Computed properties of InGaAlN3 (I4mm)

The starting structure is that of InN (Fm-3m), with 1/3 of the In replaced by Ga and 1/3 of the In replaced by Al in one ordered arrangement.

Method
Structure relaxed by PBE in a DFT program. Relaxed separately: the machine-learned potential SevenNet-0 and r2SCAN.

Computing times, on virtual CPUs of a shared Intel Xeon (Granite Rapids) server
Method | k-points | One run
PBE | 12×12×12 | 66 s on 1 CPU
r2SCAN | 12×12×12 | 2.1 min on 1 CPU
SevenNet-0 | n/a | under 1 s on 1 CPU
One run is the wall time to compute the 6-atom cell from scratch, at fixed geometry with those k-points, plus any analysis of its bands, orbitals and charges, which differs between methods.

A machine-learned potential finds that this structure, once disturbed, distorts and gains at least 320 meV per atom.

Structure
The crystal is tetragonal (I4mm). Its primitive cell in extended XYZ format, in Å:
6
Lattice="0 -2.9632 0 -2.9632 0 0 1.4816 -1.4816 -7.6719" pbc="T T T"
N 0 -2.963 -3.023
N -1.482 -1.482 -5.329
N -1.482 -1.482 -0.101
Al 0 -2.963 -4.931
Ga -1.482 -1.482 -7.292
In -1.482 -1.482 -2.339

Al has 5 N at 1.91 to 2.13 Å; In has 5 N at 2.20 to 2.24 Å; Ga has 5 N at 1.96 to 2.15 Å.

Properties
Property | Method and value
Band gap (eV) | PBE gives 0.14, r2SCAN gives 0.54
Formation energy (eV/atom) | PBE gives −0.150, SevenNet-0 gives −0.276
Volume per atom (Å³) | PBE gives 11.23, SevenNet-0 gives 11.28, r2SCAN gives 10.87
Bulk modulus (GPa) | SevenNet-0 gives 165

Stability
At 0 K, SevenNet-0 finds no imaginary vibration in a supercell of 24 atoms.